Trigonal Sr3TiAl2O9 from first principles

The starting structure is a calculated one from the Alexandria database (agm004672190).

Method
Structure relaxed by r2SCAN in our DFT code. Relaxed separately: the hybrid HSE06 (our DFT code), PBEsol (our DFT code) and the machine-learned potential MACE-MPA-0.

Computing times, on virtual CPUs of a shared AMD EPYC server
Method | k-points | One run
r2SCAN (our DFT code) | 7×7×5 | 50 s on 1 CPU
PBEsol (our DFT code) | 7×7×5 | 29 s on 1 CPU
rSCAN (VASP) | 7×7×5 | not given
HSE06 (our DFT code) | 7×7×5 | 40 s on 6 CPUs
MACE-MPA-0 | n/a | under 1 s on 1 CPU
One run is the wall time to compute the 15-atom cell from scratch, at fixed geometry with those k-points, plus any analysis of its bands, orbitals and charges, which differs between methods.

HSE06 tends to make a metal's bands too wide and its moments too large, so a GGA is often nearer to measurement. The density of states is a broadened average over interpolated bands, and can be 20% or more from the value at the Fermi level itself. The k-mesh alone can make changes of about 3% in the density of states, so its trend here is hardly resolved.

Structure
data_Sr3TiAl2O9
_symmetry_space_group_name_H-M 'P-3m1'
_symmetry_Int_Tables_number 164
_cell_length_a 5.419
_cell_length_b 5.419
_cell_length_c 6.647
_cell_angle_alpha 90
_cell_angle_beta 90
_cell_angle_gamma 120
loop_
_atom_site_label
_atom_site_fract_x
_atom_site_fract_y
_atom_site_fract_z
O1 0 0.5 0
O2 0.3384 0.1692 0.3301
Al1 0.6667 0.3333 0.1618
Ti1 0 0 0.5
Sr1 0 0 0
Sr2 0.3333 0.6667 0.3309

Properties
Property | r2SCAN | HSE06 | PBEsol | MACE-MPA-0
Formation energy (eV/atom) | −3.063 | −2.781 | −2.898 | −2.953
Volume per atom (Å³) | 11.27 | 11.21 | 11.17 | 11.66
Bulk modulus (GPa) | n/a | 174 | 169 | 157
Density of states within 0.4 eV of E_F (states/eV per atom) | 0.55 | 0.40 | 0.56 | n/a
Shear modulus (GPa) | n/a | 99 | 99 | 77
Debye temperature from elasticity (K) | n/a | 655 | 655 | 585
Highest phonon at Γ (cm⁻¹) | 759 | 769 | 752 | 674

It has no band gap in r2SCAN, and the states at the Fermi level are mainly O p. It has none in HSE06 either.

Stability
At 0 K, r2SCAN finds no imaginary vibration at the zone centre.